Relaxed structures: IrAg2CuAl4

Biaxial strain was applied to IrAg2CuAl4 in the (0001) plane. Positive strain is tensile. The atoms and the rest of the lattice relaxed, so that the only stress is the imposed one.

IrAg2CuAl4 (P3m1), relaxed in PBEsol (GPAW):
{"group": "P3m1", "cell": {"a": 4.225, "c": 8.063}, "sites": [["Ag", "1b", "1/3", "2/3", 0.5683], ["Ag", "1c", "2/3", "1/3", 0.0984], ["Al", "1a", 0, 0, 0.2375], ["Al", "1a", 0, 0, 0.7316], ["Al", "1b", "1/3", "2/3", 0.919], ["Al", "1c", "2/3", "1/3", 0.4367], ["Cu", "1b", "1/3", "2/3", 0.2497], ["Ir", "1c", "2/3", "1/3", 0.759]]}

IrAg2CuAl4 (P3m1), relaxed in BEEF-vdW (VASP):
{"group": "P3m1", "cell": {"a": 4.274, "c": 8.26}, "sites": [["Ag", "1b", "1/3", "2/3", 0.5643], ["Ag", "1c", "2/3", "1/3", 0.0935], ["Al", "1a", 0, 0, 0.254], ["Al", "1a", 0, 0, 0.7372], ["Al", "1b", "1/3", "2/3", 0.9134], ["Al", "1c", "2/3", "1/3", 0.4355], ["Cu", "1b", "1/3", "2/3", 0.2462], ["Ir", "1c", "2/3", "1/3", 0.7558]]}

IrAg2CuAl4 (P3m1), +0.5% biaxial strain in the (0001) plane, relaxed in r2SCAN (VASP):
{"group": "P3m1", "cell": {"a": 4.246, "c": 8.088}, "sites": [["Ag", "1b", "1/3", "2/3", 0.5661], ["Ag", "1c", "2/3", "1/3", 0.0985], ["Al", "1a", 0, 0, 0.2442], ["Al", "1a", 0, 0, 0.7356], ["Al", "1b", "1/3", "2/3", 0.9153], ["Al", "1c", "2/3", "1/3", 0.4359], ["Cu", "1b", "1/3", "2/3", 0.2471], ["Ir", "1c", "2/3", "1/3", 0.7574]]}

IrAg2CuAl4 (P3m1), +0.5% biaxial strain in the (0001) plane, relaxed in PBEsol (GPAW):
{"group": "P3m1", "cell": {"a": 4.246, "c": 8.029}, "sites": [["Ag", "1b", "1/3", "2/3", 0.5688], ["Ag", "1c", "2/3", "1/3", 0.0994], ["Al", "1a", 0, 0, 0.237], ["Al", "1a", 0, 0, 0.7318], ["Al", "1b", "1/3", "2/3", 0.9184], ["Al", "1c", "2/3", "1/3", 0.4372], ["Cu", "1b", "1/3", "2/3", 0.2486], ["Ir", "1c", "2/3", "1/3", 0.7588]]}

IrAg2CuAl4 (P3m1), +0.5% biaxial strain in the (0001) plane, relaxed in BEEF-vdW (VASP):
{"group": "P3m1", "cell": {"a": 4.296, "c": 8.229}, "sites": [["Ag", "1b", "1/3", "2/3", 0.5645], ["Ag", "1c", "2/3", "1/3", 0.0944], ["Al", "1a", 0, 0, 0.2541], ["Al", "1a", 0, 0, 0.7374], ["Al", "1b", "1/3", "2/3", 0.9131], ["Al", "1c", "2/3", "1/3", 0.4361], ["Cu", "1b", "1/3", "2/3", 0.2448], ["Ir", "1c", "2/3", "1/3", 0.7555]]}

IrAg2CuAl4 (P3m1), +1% biaxial strain in the (0001) plane, relaxed in r2SCAN (VASP):
{"group": "P3m1", "cell": {"a": 4.267, "c": 8.058}, "sites": [["Ag", "1b", "1/3", "2/3", 0.5664], ["Ag", "1c", "2/3", "1/3", 0.0994], ["Al", "1a", 0, 0, 0.244], ["Al", "1a", 0, 0, 0.7358], ["Al", "1b", "1/3", "2/3", 0.9149], ["Al", "1c", "2/3", "1/3", 0.4365], ["Cu", "1b", "1/3", "2/3", 0.2458], ["Ir", "1c", "2/3", "1/3", 0.7572]]}

IrAg2CuAl4 (P3m1), +1% biaxial strain in the (0001) plane, relaxed in PBEsol (GPAW):
{"group": "P3m1", "cell": {"a": 4.267, "c": 8.001}, "sites": [["Ag", "1b", "1/3", "2/3", 0.5692], ["Ag", "1c", "2/3", "1/3", 0.1002], ["Al", "1a", 0, 0, 0.2366], ["Al", "1a", 0, 0, 0.732], ["Al", "1b", "1/3", "2/3", 0.9181], ["Al", "1c", "2/3", "1/3", 0.4377], ["Cu", "1b", "1/3", "2/3", 0.2476], ["Ir", "1c", "2/3", "1/3", 0.7586]]}

IrAg2CuAl4 (P3m1), +1% biaxial strain in the (0001) plane, relaxed in BEEF-vdW (VASP):
{"group": "P3m1", "cell": {"a": 4.317, "c": 8.195}, "sites": [["Ag", "1b", "1/3", "2/3", 0.5648], ["Ag", "1c", "2/3", "1/3", 0.0955], ["Al", "1a", 0, 0, 0.2541], ["Al", "1a", 0, 0, 0.7376], ["Al", "1b", "1/3", "2/3", 0.9129], ["Al", "1c", "2/3", "1/3", 0.4366], ["Cu", "1b", "1/3", "2/3", 0.2434], ["Ir", "1c", "2/3", "1/3", 0.7553]]}

IrAg2CuAl4 (P3m1), +1.5% biaxial strain in the (0001) plane, relaxed in r2SCAN (VASP):
{"group": "P3m1", "cell": {"a": 4.288, "c": 8.035}, "sites": [["Ag", "1b", "1/3", "2/3", 0.5666], ["Ag", "1c", "2/3", "1/3", 0.1001], ["Al", "1a", 0, 0, 0.2439], ["Al", "1a", 0, 0, 0.7361], ["Al", "1b", "1/3", "2/3", 0.9146], ["Al", "1c", "2/3", "1/3", 0.437], ["Cu", "1b", "1/3", "2/3", 0.2447], ["Ir", "1c", "2/3", "1/3", 0.757]]}

IrAg2CuAl4 (P3m1), +1.5% biaxial strain in the (0001) plane, relaxed in PBEsol (GPAW):
{"group": "P3m1", "cell": {"a": 4.288, "c": 7.978}, "sites": [["Ag", "1b", "1/3", "2/3", 0.5695], ["Ag", "1c", "2/3", "1/3", 0.101], ["Al", "1a", 0, 0, 0.2363], ["Al", "1a", 0, 0, 0.7321], ["Al", "1b", "1/3", "2/3", 0.9177], ["Al", "1c", "2/3", "1/3", 0.4382], ["Cu", "1b", "1/3", "2/3", 0.2467], ["Ir", "1c", "2/3", "1/3", 0.7585]]}

IrAg2CuAl4 (P3m1), +1.5% biaxial strain in the (0001) plane, relaxed in BEEF-vdW (VASP):
{"group": "P3m1", "cell": {"a": 4.338, "c": 8.166}, "sites": [["Ag", "1b", "1/3", "2/3", 0.565], ["Ag", "1c", "2/3", "1/3", 0.0963], ["Al", "1a", 0, 0, 0.2541], ["Al", "1a", 0, 0, 0.7378], ["Al", "1b", "1/3", "2/3", 0.9126], ["Al", "1c", "2/3", "1/3", 0.4371], ["Cu", "1b", "1/3", "2/3", 0.2421], ["Ir", "1c", "2/3", "1/3", 0.755]]}

IrAg2CuAl4 (P3m1), +1.5% biaxial strain in the (0001) plane, other dimensions held, relaxed in r2SCAN (VASP):
{"group": "P3m1", "cell": {"a": 4.288, "c": 8.124}, "sites": [["Ag", "1b", "1/3", "2/3", 0.5664], ["Ag", "1c", "2/3", "1/3", 0.099], ["Al", "1a", 0, 0, 0.2442], ["Al", "1a", 0, 0, 0.7365], ["Al", "1b", "1/3", "2/3", 0.9137], ["Al", "1c", "2/3", "1/3", 0.4372], ["Cu", "1b", "1/3", "2/3", 0.2461], ["Ir", "1c", "2/3", "1/3", 0.7569]]}

IrAg2CuAl4 (P3m1), +1.5% biaxial strain in the (0001) plane, other dimensions held, relaxed in PBEsol (GPAW):
{"group": "P3m1", "cell": {"a": 4.288, "c": 8.062}, "sites": [["Ag", "1b", "1/3", "2/3", 0.5692], ["Ag", "1c", "2/3", "1/3", 0.1], ["Al", "1a", 0, 0, 0.2364], ["Al", "1a", 0, 0, 0.7327], ["Al", "1b", "1/3", "2/3", 0.9171], ["Al", "1c", "2/3", "1/3", 0.4385], ["Cu", "1b", "1/3", "2/3", 0.2478], ["Ir", "1c", "2/3", "1/3", 0.7584]]}

IrAg2CuAl4 (P3m1), +1.5% biaxial strain in the (0001) plane, other dimensions held, relaxed in BEEF-vdW (VASP):
{"group": "P3m1", "cell": {"a": 4.338, "c": 8.261}, "sites": [["Ag", "1b", "1/3", "2/3", 0.5647], ["Ag", "1c", "2/3", "1/3", 0.0949], ["Al", "1a", 0, 0, 0.2545], ["Al", "1a", 0, 0, 0.7382], ["Al", "1b", "1/3", "2/3", 0.9116], ["Al", "1c", "2/3", "1/3", 0.4375], ["Cu", "1b", "1/3", "2/3", 0.2436], ["Ir", "1c", "2/3", "1/3", 0.755]]}
